Relaxed structures: ScPdGe

In ScPdGe, one Ge atom in 9 (next to 6 Pd and 3 Sc) was replaced by Si, As or Pb. All runs used one cell of 27 atoms, in which the atoms and the lattice relaxed.

ScPdGe (P31m), relaxed in r2SCAN (VASP):
{"group": "P31m", "cell": {"a": 6.72, "c": 3.943}, "sites": [["Ge", "1a", 0, 0, 0], ["Ge", "2b", "1/3", "2/3", 0.4997], ["Pd", "3c", 0, 0.7516, 0.5003], ["Sc", "3c", 0, 0.423, 0.9999]]}

ScPdGe (P31m), relaxed in PBEsol (Quantum ESPRESSO):
{"group": "P31m", "cell": {"a": 6.659, "c": 3.913}, "sites": [["Ge", "1a", 0, 0, 0.9999], ["Ge", "2b", "1/3", "2/3", 0.5005], ["Pd", "3c", 0, 0.2483, 0.4996], ["Sc", "3c", 0, 0.5767, 0.0001]]}

Si substituting for Ge (next to 6 Pd and 3 Sc) in ScPdGe (P31m), 1 in 9, relaxed in r2SCAN (VASP):
{"group": "R3m", "cell": {"a": 11.637, "c": 11.764}, "sites": [["Ge", "3a", 0, 0, 0.3309], ["Ge", "3a", 0, 0, 0.6691], ["Ge", "18c", 0, 0.333, 0.1666], ["Pd", "9b", 0.0817, 0.1635, 0.1595], ["Pd", "9b", 0.0818, 0.1636, 0.8405], ["Pd", "9b", 0.0828, 0.1656, 0.5001], ["Sc", "9b", 0.192, 0.3839, 0.6667], ["Sc", "9b", 0.1924, 0.3848, 0.3336], ["Sc", "9b", 0.1933, 0.3866, 0.9998], ["Si", "3a", 0, 0, 0.9998]]}

Si substituting for Ge (next to 6 Pd and 3 Sc) in ScPdGe (P31m), 1 in 9, relaxed in PBEsol (Quantum ESPRESSO):
{"group": "R3m", "cell": {"a": 11.537, "c": 11.668}, "sites": [["Ge", "3a", 0, 0, 0.3311], ["Ge", "3a", 0, 0, 0.669], ["Ge", "18c", 0, 0.333, 0.1666], ["Pd", "9b", 0.0819, 0.1637, 0.1602], ["Pd", "9b", 0.082, 0.1639, 0.8398], ["Pd", "9b", 0.0828, 0.1656, 0.5001], ["Sc", "9b", 0.192, 0.3839, 0.6666], ["Sc", "9b", 0.1923, 0.3847, 0.3336], ["Sc", "9b", 0.1933, 0.3866, 0.9999], ["Si", "3a", 0, 0, 0.9999]]}

As substituting for Ge (next to 6 Pd and 3 Sc) in ScPdGe (P31m), 1 in 9, relaxed in r2SCAN (VASP):
{"group": "R3m", "cell": {"a": 11.621, "c": 11.897}, "sites": [["As", "3a", 0, 0, 0.9998], ["Ge", "3a", 0, 0, 0.3358], ["Ge", "3a", 0, 0, 0.6639], ["Ge", "18c", 0.001, 0.334, 0.4999], ["Pd", "9b", 0.0828, 0.1656, 0.5003], ["Pd", "9b", 0.0835, 0.1671, 0.8282], ["Pd", "9b", 0.084, 0.168, 0.1714], ["Sc", "9b", 0.192, 0.3839, 0.3326], ["Sc", "9b", 0.1923, 0.3846, 0.0007], ["Sc", "9b", 0.195, 0.3899, 0.6671]]}

As substituting for Ge (next to 6 Pd and 3 Sc) in ScPdGe (P31m), 1 in 9, relaxed in PBEsol (Quantum ESPRESSO):
{"group": "R3m", "cell": {"a": 11.515, "c": 11.804}, "sites": [["As", "3a", 0, 0, 0.9996], ["Ge", "3a", 0, 0, 0.3354], ["Ge", "3a", 0, 0, 0.6644], ["Ge", "18c", 0.0009, 0.3339, 0.4999], ["Pd", "9b", 0.0828, 0.1655, 0.5003], ["Pd", "9b", 0.0834, 0.1668, 0.829], ["Pd", "9b", 0.0837, 0.1675, 0.1706], ["Sc", "9b", 0.192, 0.3839, 0.3327], ["Sc", "9b", 0.1921, 0.3843, 0.0005], ["Sc", "9b", 0.1946, 0.3893, 0.6672]]}

Pb substituting for Ge (next to 6 Pd and 3 Sc) in ScPdGe (P31m), 1 in 9, relaxed in r2SCAN (VASP):
{"group": "R3m", "cell": {"a": 11.729, "c": 11.962}, "sites": [["Ge", "3a", 0, 0, 0.3357], ["Ge", "3a", 0, 0, 0.6629], ["Ge", "18c", 0.0014, 0.3343, 0.1663], ["Pb", "3a", 0, 0, 0.0023], ["Pd", "9b", 0.0826, 0.1652, 0.4983], ["Pd", "9b", 0.0853, 0.1707, 0.8215], ["Pd", "9b", 0.0856, 0.1713, 0.1817], ["Sc", "9b", 0.1872, 0.3743, 0.6651], ["Sc", "9b", 0.1906, 0.3811, 0.9993], ["Sc", "9b", 0.193, 0.386, 0.3345]]}

Pb substituting for Ge (next to 6 Pd and 3 Sc) in ScPdGe (P31m), 1 in 9, relaxed in PBEsol (Quantum ESPRESSO):
{"group": "R3m", "cell": {"a": 11.612, "c": 11.883}, "sites": [["Ge", "3a", 0, 0, 0.3361], ["Ge", "3a", 0, 0, 0.6627], ["Ge", "18c", 0.0012, 0.3343, 0.1663], ["Pb", "3a", 0, 0, 0.0022], ["Pd", "9b", 0.0826, 0.1652, 0.4984], ["Pd", "9b", 0.085, 0.17, 0.8218], ["Pd", "9b", 0.0854, 0.1707, 0.1812], ["Sc", "9b", 0.1874, 0.3747, 0.6654], ["Sc", "9b", 0.1903, 0.3806, 0.9994], ["Sc", "9b", 0.1929, 0.3858, 0.3343]]}
